Relaxed structures: Mg2ScAu4Al

One point defect at a time was put into Mg2ScAu4Al: Au-on-Al antisite; Sc vacancy. The perfect cell has 32 atoms. Its lattice was held, and the atoms relaxed.

Mg2ScAu4Al (R-3m), relaxed in r2SCAN:
{"group": "R-3m", "cell": {"a": 4.596, "c": 23.029}, "sites": [["Al", "3b", 0, 0, 0.5], ["Au", "6c", 0, 0, 0.1263], ["Au", "6c", 0, 0, 0.3818], ["Mg", "6c", 0, 0, 0.2493], ["Sc", "3a", 0, 0, 0]]}

Mg2ScAu4Al (R-3m), relaxed in PBEsol:
{"group": "R-3m", "cell": {"a": 4.58, "c": 22.836}, "sites": [["Al", "3b", 0, 0, 0.5], ["Au", "6c", 0, 0, 0.1265], ["Au", "6c", 0, 0, 0.3809], ["Mg", "6c", 0, 0, 0.25], ["Sc", "3a", 0, 0, 0]]}

A neutral Au-on-Al antisite in Mg2ScAu4Al (R-3m), 32-atom cell, relaxed in r2SCAN:
{"group": "R-3m", "cell": {"a": 9.192, "c": 23.029}, "sites": [["Al", "9e", 0, 0.5, 0], ["Au", "3a", 0, 0, 0], ["Au", "6c", 0, 0, 0.1265], ["Au", "6c", 0, 0, 0.3748], ["Au", "18h", 0.005, 0.5025, 0.1181], ["Au", "18h", 0.0172, 0.5086, 0.3754], ["Mg", "6c", 0, 0, 0.2489], ["Mg", "18h", 0.009, 0.5045, 0.7466], ["Sc", "3b", 0, 0, 0.5], ["Sc", "9d", 0, 0.5, 0.5]]}

A neutral Au-on-Al antisite in Mg2ScAu4Al (R-3m), 32-atom cell, relaxed in PBEsol:
{"group": "R-3m", "cell": {"a": 9.159, "c": 22.836}, "sites": [["Al", "9d", 0, 0.5, 0.5], ["Au", "3b", 0, 0, 0.5], ["Au", "6c", 0, 0, 0.1253], ["Au", "6c", 0, 0, 0.3736], ["Au", "18h", 0.0043, 0.5021, 0.6192], ["Au", "18h", 0.0158, 0.5079, 0.875], ["Mg", "6c", 0, 0, 0.2512], ["Mg", "18h", 0.0089, 0.5045, 0.2474], ["Sc", "3a", 0, 0, 0], ["Sc", "9e", 0, 0.5, 0]]}

A neutral Sc vacancy in Mg2ScAu4Al (R-3m), 32-atom cell, relaxed in r2SCAN:
{"group": "R-3m", "cell": {"a": 9.192, "c": 23.029}, "sites": [["Al", "3b", 0, 0, 0.5], ["Al", "9d", 0, 0.5, 0.5], ["Au", "6c", 0, 0, 0.1315], ["Au", "6c", 0, 0, 0.384], ["Au", "18h", 0.0063, 0.5032, 0.127], ["Au", "18h", 0.01, 0.505, 0.3816], ["Mg", "6c", 0, 0, 0.2495], ["Mg", "18h", 0.0135, 0.5068, 0.747], ["Sc", "9e", 0, 0.5, 0]]}

A neutral Sc vacancy in Mg2ScAu4Al (R-3m), 32-atom cell, relaxed in PBEsol:
{"group": "R-3m", "cell": {"a": 9.159, "c": 22.836}, "sites": [["Al", "3b", 0, 0, 0.5], ["Al", "9d", 0, 0.5, 0.5], ["Au", "6c", 0, 0, 0.1316], ["Au", "6c", 0, 0, 0.3833], ["Au", "18h", 0.0054, 0.5027, 0.1271], ["Au", "18h", 0.0081, 0.504, 0.3807], ["Mg", "6c", 0, 0, 0.2507], ["Mg", "18h", 0.0127, 0.5064, 0.7468], ["Sc", "9e", 0, 0.5, 0]]}
